Computed properties of TlSiS3 (P-31m)

This crystal was derived from InSiS3 (P-31m) by replacing In by Tl.

Method
Structure relaxed by HSE06+D3 in the program VASP. Relaxed separately: r2SCAN+D3(BJ) (our DFT code), the machine-learned potential PET-OMat-S+D3(BJ) and r2SCAN+D4 (VASP).

Computing times, on virtual CPUs of a shared AMD EPYC server
Method | k-points | One run
HSE06+D3 (VASP) | 3×3×3 | not given
r2SCAN+D3(BJ) (our DFT code) | 5×5×4 | 28 s on 1 CPU
r2SCAN+D4 (VASP) | 5×5×4 | not given
DD-RSH-CAM (our DFT code) | 3×3×2 | 47 s on 1 CPU
PET-OMat-S+D3(BJ) | n/a | under 1 s on 1 CPU
One run is the wall time to compute the 10-atom cell from scratch, at fixed geometry with those k-points, plus any analysis of its bands, orbitals and charges, which differs between methods. One run of DD-RSH-CAM (our DFT code) leaves out the run for its permittivity. Semilocal runs correct the energies, forces and stresses of HSE06+D3 (VASP) for a coarse k-mesh, and a single run's time leaves them out.

Spin-orbit coupling is left out of the properties listed below, though the crystal holds Tl. The formation energy's elemental references include the S8 molecule. HSE06+D3 (VASP): In tests on layered crystals, this functional mostly had a layer's own lattice within 1%, but put the layers 2 to 3% too far apart. The HSE06+D3 k-mesh is coarse, which can put its gap about 0.05 eV off.

Structure
Trigonal, P-31m (No. 162), with a = 6.295 Å, c = 6.693 Å
Si 2e (0, 0, 0.170)
S 6k (0, 0.3242, 0.258)
Tl 2c (1/3, 2/3, 0)

Tl has 6 S at 2.74 Å.

Properties
Property | HSE06+D3 | r2SCAN+D3(BJ) | PET-OMat-S+D3(BJ) | r2SCAN+D4
Band gap (eV) | 1.19 | 0.54 | n/a | 0.56
Formation energy (eV/atom) | n/a | −0.509 | −0.439 | −0.488
Volume per atom (Å³) | 22.97 | 22.66 | 22.52 | 22.82
Bulk modulus (GPa) | n/a | n/a | 25 | n/a
Harmonic-mean electron mass (m_e) | n/a | 0.181 | n/a | 0.186
Harmonic-mean hole mass (m_e) | n/a | 1.25 | n/a | 1.30
Shear modulus (GPa) | n/a | n/a | 13 | n/a
Highest TO phonon at Γ (cm⁻¹) | 559 | 535 | 542 | n/a

In HSE06+D3 the conduction edge is mainly Tl s, S p and S s. rVV10 in our DFT code disagrees on the band gap, giving 0.00 eV. Local-orbital rev-vdW-DF2 in the program CP2K disagrees on the band gap, giving 0.10 eV.

Stability
At 0 K, HSE06+D3 finds no imaginary vibration at the zone centre.